Relaxed structures: NiGe

In NiGe, every Ge atom was replaced by Al or Si. Each began in the structure of NiGe, and the atoms and the lattice relaxed within its symmetry.

NiAl (Pnma), relaxed in PBE (GPAW):
{"group": "Pnma", "cell": {"a": 4.743, "b": 4.151, "c": 5.012}, "sites": [["Al", "4c", 0.1258, 0.25, 0.3757], ["Ni", "4c", 0.0918, 0.25, 0.8675]]}

NiSi (Pnma), held on the lattice of NiGe, relaxed in PBE (GPAW):
{"group": "Pnma", "cell": {"a": 5.376, "b": 3.496, "c": 5.832}, "sites": [["Ni", "4c", 0.0031, 0.25, 0.8058], ["Si", "4c", 0.1848, 0.25, 0.4178]]}
